Relaxed structures: KO4Br

In KO4Br, every Br atom was replaced by Cl or I. Each began in the structure of KO4Br, and the atoms and the lattice relaxed within its symmetry.

KO4Cl (I41/a), relaxed in PBEsol (GPAW):
{"group": "I4_1/a", "origin": 2, "cell": {"a": 5.248, "c": 13.124}, "sites": [["Cl", "4b", 0, 0.25, 0.625], ["K", "4a", 0, 0.25, 0.125], ["O", "16f", 0.0633, 0.0303, 0.6886]]}

KO4I (I41/a), relaxed in PBEsol (GPAW) (doubtful):
{"group": "I4_1/a", "origin": 2, "cell": {"a": 5.773, "c": 12.494}, "sites": [["I", "4a", 0, 0.25, 0.125], ["K", "4b", 0, 0.25, 0.625], ["O", "16f", 0.1396, 0.0282, 0.2063]]}

KO4I (I41/a), held on the lattice of KO4Br, relaxed in PBEsol (GPAW) (doubtful):
{"group": "I4_1/a", "origin": 2, "cell": {"a": 5.524, "c": 13.056}, "sites": [["I", "4b", 0, 0.25, 0.625], ["K", "4a", 0, 0.25, 0.125], ["O", "16f", 0.14, 0.0175, 0.704]]}
